Sr2CuO2Cl (R-3m)

Sr2CuO2Cl was derived from Sr2CuO2F (R-3m) by replacing F by Cl.

We optimised the atoms and lattice with plane-wave r2SCAN in our DFT code, keeping the symmetry. We then ran the hybrid HSE06 (Quantum ESPRESSO) on the result.

Computing times, on virtual CPUs of a shared AMD EPYC server
Method | k-points | One run
r2SCAN (our DFT code) | 7×7×7 | 38 s on 1 CPU
MS-B86bl (VASP) | 7×7×7 | not given
r2SCAN+rVV10 (our DFT code) | 7×7×7 | 19 s on 1 CPU
r2SCANh (VASP) | 4×4×4 | not given
HSE06 (Quantum ESPRESSO) | 4×4×4 | not given
HSE06+BSE (VASP) | 7×7×7 | not given
One run is the wall time to compute the 6-atom cell from scratch, at fixed geometry with those k-points, plus any analysis of its bands, orbitals and charges, which differs between methods. The time of a method with +BSE in its name includes its semilocal bands and screening, but not the run whose gap it borrows.

For the thermal conductivity, force constants were fitted to randomly displaced supercells, with k-meshes of their own, for the phonons' Boltzmann equation with three-phonon, four-phonon and isotope scattering. The crystal is perfect, ordered and at its 0 K volume, and conduction and scattering by electrons are left out. With r2SCAN or PBEsol, half of about 90 measured crystals came within a fifth and nine in ten within a factor of 2, not counting the softest and most anharmonic, for which no value is given. A learned potential lacks long-range dipole forces, and is typically 10 to 25% from DFT.

The crystal is trigonal (R-3m). Its primitive cell in JSON:
{"lattice_angstrom": [[-4.012, 0.0, 0.0], [2.006, -3.4745, 0.0], [2.006, 1.1582, 9.1525]], "species": ["O", "O", "Cl", "Cu", "Sr", "Sr"], "fractional": [[0.1307, 0.0653, 0.196], [0.8693, 0.9347, 0.804], [0.0, 0.5, 0.5], [0.0, 0.0, 0.0], [0.4882, 0.2441, 0.7323], [0.5118, 0.7559, 0.2677]]}

At 0 K, r2SCAN finds no imaginary vibration at the zone centre.

Band gap (eV): r2SCAN gives 2.86, HSE06 gives 4.05
Formation energy (eV/atom): r2SCAN gives −2.388
Volume per atom (Å³): r2SCAN gives 21.26
Mean lattice thermal conductivity at 300 K (W/(m K)): r2SCAN gives 4.58

In r2SCAN the gap is indirect; the valence edge is mainly Cu d and O p; the conduction edge is mainly Sr s and Cu d. Excitons were added by the Bethe-Salpeter equation (HSE06+BSE, in VASP), on r2SCAN bands moved rigidly to the gap of HSE06. In tests, such excitons' binding energies lay 10 to 90% above those of published calculations. The ions are held still. In a polar crystal their screening weakens the real binding, at times severalfold if it is well under 1 eV. HSE06's gap is often 1 to 3 eV too narrow in a wide-gap crystal, and about 1 eV in a thin film, which puts the excitons too low by as much, and an index up to 15% too high. In HSE06+BSE, the lowest direct exciton's binding energy is 1.61 eV and the lowest bright exciton's energy is 2.83 eV. The binding energy counts from the smallest direct gap, and that exciton is dark or weak.